Relaxed structures: Sb2STe2

Biaxial strain was applied to Sb2STe2 in the (0001) plane. Positive strain is tensile. Indices refer to the conventional cell of the ordered crystal (R3m). The atoms and the rest of the lattice relaxed, so that the only stress is the imposed one.

Sb2STe2 (R3m), +0.75% biaxial strain in the (0001) plane, relaxed in PBE+D3(BJ) (VASP):
{"group": "R3m", "cell": {"a": 4.176, "c": 28.435}, "sites": [["S", "3a", 0, 0, 0.2138], ["Sb", "3a", 0, 0, 0.4018], ["Sb", "3a", 0, 0, 0.593], ["Te", "3a", 0, 0, 0.7965], ["Te", "3a", 0, 0, 0.9949]]}

Sb2STe2 (R3m), +1.5% biaxial strain in the (0001) plane, relaxed in PBE+D3(BJ) (VASP):
{"group": "R3m", "cell": {"a": 4.207, "c": 28.194}, "sites": [["S", "3a", 0, 0, 0.7862], ["Sb", "3a", 0, 0, 0.4072], ["Sb", "3a", 0, 0, 0.598], ["Te", "3a", 0, 0, 0.0052], ["Te", "3a", 0, 0, 0.2033]]}

Sb2STe2 (R3m), +2.25% biaxial strain in the (0001) plane, relaxed in PBE+D3(BJ) (VASP):
{"group": "R3m", "cell": {"a": 4.238, "c": 27.943}, "sites": [["S", "3a", 0, 0, 0.2137], ["Sb", "3a", 0, 0, 0.4022], ["Sb", "3a", 0, 0, 0.5925], ["Te", "3a", 0, 0, 0.7969], ["Te", "3a", 0, 0, 0.9947]]}

Sb2STe2 (R3m), +2.25% biaxial strain in the (0001) plane, other dimensions held, relaxed in PBE+D3(BJ) (VASP):
{"group": "R3m", "cell": {"a": 4.238, "c": 28.674}, "sites": [["S", "3a", 0, 0, 0.2159], ["Sb", "3a", 0, 0, 0.4009], ["Sb", "3a", 0, 0, 0.5935], ["Te", "3a", 0, 0, 0.7946], ["Te", "3a", 0, 0, 0.995]]}
